TlScSe2 (I4/mcm)

This crystal was built from TlInSe2 (I4/mcm) by replacing In by Sc.

Method
r2SCAN: meta-GGA DFT (VASP), gave the structure
PBEsol: plane-wave DFT (VASP), relaxed for itself
PET-OMAD-S: machine-learned potential, relaxed for itself

Computing times, on virtual CPUs of a shared Intel Xeon server
Method | k-points | One run
r2SCAN (VASP) | 5×5×5 | not given
r2SCAN (GPAW) | 5×5×5 | 9.9 min on 6 CPUs
PBEsol (VASP) | 5×5×5 | not given
PET-OMAD-S | n/a | under 1 s on 1 CPU
One run is the wall time to compute the 8-atom cell from scratch, at fixed geometry with those k-points, plus any analysis of its bands, orbitals and charges, which differs between methods.

A machine-learned potential finds that this structure, once disturbed, distorts and gains at least 16 meV per atom. Spin-orbit coupling is left out of the properties listed below, though the crystal holds Tl.

Properties
Property | Method and value
Band gap (eV) | r2SCAN gives 1.64, PBEsol gives 1.17
Formation energy (eV/atom) | r2SCAN gives −1.282, PBEsol gives −1.052, PET-OMAD-S gives −1.067
Volume per atom (Å³) | r2SCAN gives 28.93, PBEsol gives 26.99, PET-OMAD-S gives 26.67
Harmonic-mean electron mass (m_e) | r2SCAN gives 0.398

In r2SCAN the gap is nearly direct; the valence edge is mainly Se p and Tl s. Local-orbital vdW-DF2 in the program SIESTA disagrees on the volume per atom, giving 32.10 Å³.

Experiment
A sample of this composition has been made, with a cell that fits R-3m (Teske et al., 2008).

Stability
At 0 K, PBEsol finds it unstable against strain.

Structure
The crystal is tetragonal (I4/mcm). Its primitive cell in POSCAR format:
TlScSe2
1.0
-4.0709 4.0709 3.4911
4.0709 -4.0709 3.4911
4.0709 4.0709 -3.4911
Se Sc Tl
4 2 2
Direct
0.6662 0.8338 0.5
0.8338 0.3338 0.1675
0.3338 0.1662 0.5
0.1662 0.6662 0.8325
0.25 0.75 0.5
0.75 0.25 0.5
0.75 0.75 0
0.25 0.25 0